Li2FeBr5 (Cm)

Li2FeBr5 was derived from Li2MnBr5 (Cm) by replacing Mn by Fe.

Method
PBEsol: plane-wave DFT (VASP), gave the structure
HSE06: hybrid DFT (VASP), at the PBEsol geometry
MACE-MPA-0: machine-learned potential, relaxed for itself

Computing times, on virtual CPUs of a shared Intel Xeon server
Method | k-points | One run
PBEsol (VASP) | 4×4×3 | 2.9 min on 12 CPUs
r2SCAN (VASP) | 4×4×3 | 8.9 min on 6 CPUs
HSE06 (VASP) | 2×2×2 | 7.1 min on 12 CPUs
MACE-MPA-0 | n/a | under 1 s on 1 CPU
One run is the wall time to compute the 16-atom cell from scratch, at fixed geometry with those k-points, plus any analysis of its bands, orbitals and charges, which differs between methods.

The formation energy's elemental references include the Br2 molecule. Bulk Li2FeBr5 was computed with one antiparallel order, which can lower its symmetry. At its relaxed geometry under PBEsol, the parallel order ends about 40 meV per magnetic atom higher, and no other order was tried.

Properties
Property | PBEsol | HSE06 | MACE-MPA-0
Band gap (eV) | 0.23 | 2.26 | n/a
Formation energy (eV/atom) | −1.067 | n/a | −1.138
Volume per atom (Å³) | 26.49 | n/a | 29.92
Bulk modulus (GPa) | n/a | n/a | 8

The PBEsol gap is so narrow that the bands may be crossed or inverted. PBEsol+DMFT in the program w2dynamics has no result, as it moved more charge than its fixed density allows.

Stability
At 0 K, MACE-MPA-0 finds no imaginary vibration in a supercell of 64 atoms.

Structure
data_Li2FeBr5
_symmetry_space_group_name_H-M 'Cm'
_symmetry_Int_Tables_number 8
_cell_length_a 10.309
_cell_length_b 8.484
_cell_length_c 10.176
_cell_angle_alpha 90
_cell_angle_beta 107.76
_cell_angle_gamma 90
loop_
_atom_site_label
_atom_site_fract_x
_atom_site_fract_y
_atom_site_fract_z
Li1 0.4968 0.2807 0.9912
Fe1 0.1926 0 0.3888
Br1 0.003 0 0.1832
Br2 0.5778 0 0.0728
Br3 0.3959 0 0.307
Br4 0.2317 0.2827 0.4367
Li2 0.4963 0.219 0.4918
Fe2 0.6931 0 0.889
Br5 0.5028 0 0.6839
Br6 0.0769 0 0.5724
Br7 0.896 0 0.8067
Br8 0.2321 0.2172 0.9363